Crystal record: Ti6RuFe (I4/mmm)

The starting structure is a calculated one from the Alexandria database (agm005820726).

How was it computed?
We optimised the atoms and lattice with plane-wave r2SCAN in our DFT code, keeping the symmetry. We then ran the hybrid HSE06 (our DFT code) on the result. For comparison we relaxed it with PBEsol (our DFT code) and the machine-learned potential PET-OMat-S.

Computing times, on virtual CPUs of a shared AMD EPYC server
Method | k-points | One run
r2SCAN (our DFT code) | 10×10×10 | 71 s on 1 CPU
r2SCAN (VASP) | 10×10×10 | not given
PBEsol (our DFT code) | 10×10×10 | 46 s on 1 CPU
r2SCAN (our DFT code, second run) | 10×10×10 | 45 s on 1 CPU
HSE06 (our DFT code) | 10×10×10 | 88 s on 16 CPUs
PET-OMat-S | n/a | under 1 s on 1 CPU
One run is the wall time to compute the 8-atom cell from scratch, at fixed geometry with those k-points, plus any analysis of its bands, orbitals and charges, which differs between methods.

The properties listed below are for a state with no moment on Fe. HSE06 tends to make a metal's bands too wide and its moments too large, so a GGA is often nearer to measurement. The density of states is a broadened average over interpolated bands, and can be 20% or more from the value at the Fermi level itself.

What does the calculation predict?
Property | Method and value
Formation energy (eV/atom) | r2SCAN gives −0.220, PBEsol gives −0.272, PET-OMat-S gives −0.261
Volume per atom (Å³) | r2SCAN gives 15.36, PBEsol gives 14.90, PET-OMat-S gives 15.46
Bulk modulus (GPa) | PBEsol gives 151, PET-OMat-S gives 133
Density of states at E_F (states/eV per atom) | r2SCAN gives 1.08, HSE06 gives 0.75, PBEsol gives 1.15
Shear modulus (GPa) | PBEsol gives 68, PET-OMat-S gives 59
Debye temperature from elasticity (K) | PBEsol gives 447, PET-OMat-S gives 419
Highest phonon at Γ (cm⁻¹) | PBEsol gives 304, PET-OMat-S gives 303

It has no band gap in r2SCAN, and the states at the Fermi level are mainly Ti d. It has none in HSE06 either.

What is known of its stability?
At 0 K, PBEsol finds no imaginary vibration at the zone centre.

Where are the atoms?
The crystal is tetragonal (I4/mmm). Its primitive cell in fractional coordinates:
a, b, c = 4.267, 4.267, 7.392 Å; α, β, γ = 106.78°, 73.22°, 90°
Ti 0.2487 0.7513 0.5026
Ti 0.7513 0.2487 0.4974
Ti 0.6103 0.8897 0.7794
Ti 0.3897 0.1103 0.2206
Ti 0.1103 0.3897 0.7794
Ti 0.8897 0.6103 0.2206
Fe 0 0 0
Ru 0.5 0.5 0